Relaxed structures: Ni6GeSi

One point defect at a time was put into Ni6GeSi: Ni vacancy (next to 8 Ni and 4 Si); Ge vacancy; Ni-on-Ge antisite. The perfect cell has 32 atoms. Its lattice was held, and the atoms relaxed.

A neutral Ni vacancy (next to 8 Ni and 4 Si) in Ni6GeSi (P4/mmm), 32-atom cell, relaxed in PBEsol (Quantum ESPRESSO):
{"group": "I4/mmm", "cell": {"a": 6.986, "c": 13.972}, "sites": [["Ge", "8f", 0.25, 0.25, 0.25], ["Ni", "2a", 0, 0, 0], ["Ni", "4c", 0, 0.5, 0], ["Ni", "4d", 0, 0.5, 0.25], ["Ni", "4e", 0, 0, 0.2523], ["Ni", "16n", 0, 0.2465, 0.3819], ["Ni", "16n", 0, 0.2503, 0.1222], ["Si", "8h", 0.2498, 0.2498, 0.5]]}

A neutral Ge vacancy in Ni6GeSi (P4/mmm), 32-atom cell, spin-polarized, relaxed in PBEsol (Quantum ESPRESSO):
{"group": "I4/mmm", "cell": {"a": 6.986, "c": 13.972}, "sites": [["Ge", "2b", 0, 0, 0.5], ["Ge", "4c", 0, 0.5, 0], ["Ni", "8f", 0.25, 0.25, 0.25], ["Ni", "8h", 0.2483, 0.2483, 0], ["Ni", "16n", 0, 0.2486, 0.1266], ["Ni", "16n", 0, 0.2495, 0.3713], ["Si", "4d", 0, 0.5, 0.25], ["Si", "4e", 0, 0, 0.2462]]}

A neutral Ni-on-Ge antisite in Ni6GeSi (P4/mmm), 32-atom cell, spin-polarized, relaxed in PBEsol (Quantum ESPRESSO):
{"group": "I4/mmm", "cell": {"a": 6.986, "c": 13.972}, "sites": [["Ge", "2b", 0, 0, 0.5], ["Ge", "4c", 0, 0.5, 0], ["Ni", "2a", 0, 0, 0], ["Ni", "8f", 0.25, 0.25, 0.25], ["Ni", "8h", 0.2498, 0.2498, 0], ["Ni", "16n", 0, 0.2487, 0.1272], ["Ni", "16n", 0, 0.2499, 0.3713], ["Si", "4d", 0, 0.5, 0.25], ["Si", "4e", 0, 0, 0.2483]]}
